Computed properties of Ti4GaIn (P-6m2)

This crystal was derived from Ti4GaSn (P-6m2) by replacing Sn by In.

How was it computed?
The geometry is from r2SCAN (our DFT code, 500 eV cutoff) under symmetry constraints. Values from the hybrid HSE06 (our DFT code), PBEsol (our DFT code) and the machine-learned potential PET-MAD-S 1.6 follow a separate relaxation.

Computing times, on virtual CPUs of a shared Intel Xeon server
Method | k-points | One run
r2SCAN (our DFT code) | 9×9×7 | 76 s on 1 CPU
PBEsol (our DFT code) | 9×9×7 | 46 s on 1 CPU
LAK (VASP) | 9×9×7 | not given
HLE17 (VASP) | 9×9×7 | not given
HSE06 (our DFT code) | 7×7×6 | 1.7 min on 4 CPUs
PET-MAD-S 1.6 | n/a | under 1 s on 1 CPU
One run is the wall time to compute the 6-atom cell from scratch, at fixed geometry with those k-points, plus any analysis of its bands, orbitals and charges, which differs between methods.

HSE06 tends to make a metal's bands too wide and its moments too large, so a GGA is often nearer to measurement. The density of states is a broadened average over interpolated bands, and can be 20% or more from the value at the Fermi level itself. A review of the runs doubts the density of states from HSE06 (our DFT code), as the k-mesh, or the interpolation on it, may be too coarse.

Where are the atoms?
The crystal is hexagonal (P-6m2). Its primitive cell in POSCAR format:
Ti4GaIn
1.0
0 -4.0021 2.3106
0 4.0021 2.3106
-5.5807 0 0
Ti Ga In
4 1 1
Direct
0 0 0
0.3333 0.6667 0.5
0.6667 0.3333 0.2609
0.6667 0.3333 0.7391
0 0 0.5
0.3333 0.6667 0

What does the calculation predict?
Property | r2SCAN | HSE06 | PBEsol | PET-MAD-S 1.6
Formation energy (eV/atom) | −0.298 | −0.270 | −0.278 | −0.304
Volume per atom (Å³) | 17.20 | 17.12 | 16.76 | 17.26
Bulk modulus (GPa) | n/a | 125 | 122 | 110
Density of states at E_F (states/eV per atom) | 1.10 | 0.70 | 1.20 | n/a
Shear modulus (GPa) | n/a | 70 | 60 | 52
Debye temperature from elasticity (K) | n/a | 435 | 404 | 378
Highest phonon at Γ (cm⁻¹) | 297 | 305 | 298 | 280

It has no band gap in r2SCAN, and the states at the Fermi level are mainly Ti d. It has none in HSE06 either.

What is known of its stability?
At 0 K, r2SCAN finds no imaginary vibration at the zone centre.